Crystal record: Rb4AlIn2GaAs4O2 (P1)

This crystal was built from Rb2In2As2O (C2/m) by replacing 50% of the In by Ga in an ordered pattern, then replacing 50% of the Ga by Al in an ordered pattern.

The geometry is from HSE06 (VASP, 520 eV cutoff). Values from r2SCAN (VASP) and the machine-learned potential SevenNet-l3i5 follow a separate relaxation.

Computing times, on virtual CPUs of a shared Intel Xeon server
Method | k-points | One run
HSE06 (VASP) | 2×2×2 | 11 min on 16 CPUs
r2SCAN (VASP) | 4×4×4 | 5.3 min on 8 CPUs
SevenNet-l3i5 | n/a | under 1 s on 1 CPU
One run is the wall time to compute the 14-atom cell from scratch, at fixed geometry with those k-points, plus any analysis of its bands, orbitals and charges, which differs between methods. Semilocal runs correct the energies, forces and stresses of HSE06 (VASP) for a coarse k-mesh, and a single run's time leaves them out.

The HSE06 k-mesh is coarse, which can put its gap about 0.1 eV off.

Property | Method and value
Band gap (eV) | HSE06 gives 1.82, r2SCAN gives 1.53
Formation energy (eV/atom) | HSE06 gives −0.942, r2SCAN gives −1.036, SevenNet-l3i5 gives −0.826
Volume per atom (Å³) | HSE06 gives 26.30, r2SCAN gives 26.09, SevenNet-l3i5 gives 27.77
Harmonic-mean electron mass (m_e) | r2SCAN gives 0.192

In HSE06 the gap is direct in this ordered cell; the valence edge is mainly As p. SOGGA typically makes a semiconductor's gap 1.2 eV too narrow. SOGGA in the program VASP disagrees on the band gap, giving 0.96 eV. PBEsol in the program VASP disagrees on the band gap, giving 1.04 eV.

The crystal is triclinic (P1). Its primitive cell in fractional coordinates:
a, b, c = 6.602, 7.647, 8.346 Å; α, β, γ = 105.84°, 71.58°, 79.82°
O 0.0263 0.0032 0.9934
O 0.0171 0.0045 0.4979
As 0.6313 0.7576 0.2808
As 0.6274 0.7547 0.7826
As 0.3486 0.2381 0.7252
As 0.3508 0.2369 0.2187
Rb 0.2055 0.6823 0.1231
Rb 0.2067 0.6792 0.6142
Rb 0.7949 0.3249 0.8799
Rb 0.7943 0.3216 0.3844
Al 0.2806 0.0547 0.9431
Ga 0.2863 0.0617 0.4442
In 0.7176 0.9406 0.0541
In 0.7128 0.94 0.5584